Relaxed structures: GaAlO3

In GaAlO3, every Ga atom was replaced by Y, In or Bi. Each began in the structure of GaAlO3, and the atoms and the lattice relaxed within its symmetry.

GaAlO3 (R3m), relaxed in rSCAN (VASP):
{"group": "R3m", "cell": {"a": 3.076, "c": 35.226}, "sites": [["Al", "3a", 0, 0, 0.1542], ["Al", "3a", 0, 0, 0.9021], ["Ga", "3a", 0, 0, 0.4048], ["Ga", "3a", 0, 0, 0.6526], ["O", "3a", 0, 0, 0.0991], ["O", "3a", 0, 0, 0.2085], ["O", "3a", 0, 0, 0.4869], ["O", "3a", 0, 0, 0.5942], ["O", "3a", 0, 0, 0.7096], ["O", "3a", 0, 0, 0.9849]]}

YAlO3 (R3m), unstable to distortion according to a learned potential, relaxed in PBEsol (VASP):
{"group": "R3m", "cell": {"a": 3.406, "c": 36.246}, "sites": [["Al", "3a", 0, 0, 0.1574], ["Al", "3a", 0, 0, 0.9005], ["O", "3a", 0, 0, 0.1062], ["O", "3a", 0, 0, 0.2073], ["O", "3a", 0, 0, 0.4863], ["O", "3a", 0, 0, 0.5867], ["O", "3a", 0, 0, 0.7132], ["O", "3a", 0, 0, 0.9731], ["Y", "3a", 0, 0, 0.4139], ["Y", "3a", 0, 0, 0.6524]]}

YAlO3 (R3m), unstable to distortion according to a learned potential, relaxed in rSCAN (VASP):
{"group": "R3m", "cell": {"a": 3.405, "c": 36.389}, "sites": [["Al", "3a", 0, 0, 0.1575], ["Al", "3a", 0, 0, 0.9001], ["O", "3a", 0, 0, 0.1067], ["O", "3a", 0, 0, 0.2069], ["O", "3a", 0, 0, 0.4867], ["O", "3a", 0, 0, 0.5864], ["O", "3a", 0, 0, 0.7131], ["O", "3a", 0, 0, 0.9734], ["Y", "3a", 0, 0, 0.4141], ["Y", "3a", 0, 0, 0.6522]]}

InAlO3 (R3m), unstable to distortion according to a learned potential, relaxed in PBEsol (VASP):
{"group": "R3m", "cell": {"a": 3.282, "c": 36.472}, "sites": [["Al", "3a", 0, 0, 0.1577], ["Al", "3a", 0, 0, 0.9015], ["In", "3a", 0, 0, 0.4106], ["In", "3a", 0, 0, 0.6533], ["O", "3a", 0, 0, 0.1043], ["O", "3a", 0, 0, 0.2078], ["O", "3a", 0, 0, 0.4875], ["O", "3a", 0, 0, 0.5887], ["O", "3a", 0, 0, 0.7116], ["O", "3a", 0, 0, 0.974]]}

InAlO3 (R3m), unstable to distortion according to a learned potential, relaxed in rSCAN (VASP):
{"group": "R3m", "cell": {"a": 3.279, "c": 36.408}, "sites": [["Al", "3a", 0, 0, 0.099], ["Al", "3a", 0, 0, 0.8426], ["In", "3a", 0, 0, 0.347], ["In", "3a", 0, 0, 0.5894], ["O", "3a", 0, 0, 0.0246], ["O", "3a", 0, 0, 0.2884], ["O", "3a", 0, 0, 0.4114], ["O", "3a", 0, 0, 0.5124], ["O", "3a", 0, 0, 0.7925], ["O", "3a", 0, 0, 0.8956]]}

BiAlO3 (R3m), unstable to distortion according to a learned potential, relaxed in PBEsol (VASP):
{"group": "R3m", "cell": {"a": 3.418, "c": 37.965}, "sites": [["Al", "3a", 0, 0, 0.162], ["Al", "3a", 0, 0, 0.9015], ["Bi", "3a", 0, 0, 0.4144], ["Bi", "3a", 0, 0, 0.648], ["O", "3a", 0, 0, 0.1125], ["O", "3a", 0, 0, 0.21], ["O", "3a", 0, 0, 0.4924], ["O", "3a", 0, 0, 0.5859], ["O", "3a", 0, 0, 0.7118], ["O", "3a", 0, 0, 0.9584]]}

BiAlO3 (R3m), unstable to distortion according to a learned potential, relaxed in rSCAN (VASP):
{"group": "R3m", "cell": {"a": 3.421, "c": 37.845}, "sites": [["Al", "3a", 0, 0, 0.0986], ["Al", "3a", 0, 0, 0.838], ["Bi", "3a", 0, 0, 0.3526], ["Bi", "3a", 0, 0, 0.5854], ["O", "3a", 0, 0, 0.0418], ["O", "3a", 0, 0, 0.2878], ["O", "3a", 0, 0, 0.4141], ["O", "3a", 0, 0, 0.5074], ["O", "3a", 0, 0, 0.7901], ["O", "3a", 0, 0, 0.8873]]}

InAlO3 (R3m), held on the lattice of GaAlO3, relaxed in PBEsol (VASP):
{"group": "R3m", "cell": {"a": 3.087, "c": 35.265}, "sites": [["Al", "3a", 0, 0, 0.0978], ["Al", "3a", 0, 0, 0.841], ["In", "3a", 0, 0, 0.3455], ["In", "3a", 0, 0, 0.5888], ["O", "3a", 0, 0, 0.0319], ["O", "3a", 0, 0, 0.2887], ["O", "3a", 0, 0, 0.4114], ["O", "3a", 0, 0, 0.5122], ["O", "3a", 0, 0, 0.7916], ["O", "3a", 0, 0, 0.8942]]}

InAlO3 (R3m), held on the lattice of GaAlO3, relaxed in rSCAN (VASP):
{"group": "R3m", "cell": {"a": 3.075, "c": 35.224}, "sites": [["Al", "3a", 0, 0, 0.0979], ["Al", "3a", 0, 0, 0.841], ["In", "3a", 0, 0, 0.3457], ["In", "3a", 0, 0, 0.5887], ["O", "3a", 0, 0, 0.0313], ["O", "3a", 0, 0, 0.2888], ["O", "3a", 0, 0, 0.4114], ["O", "3a", 0, 0, 0.5121], ["O", "3a", 0, 0, 0.7918], ["O", "3a", 0, 0, 0.8942]]}
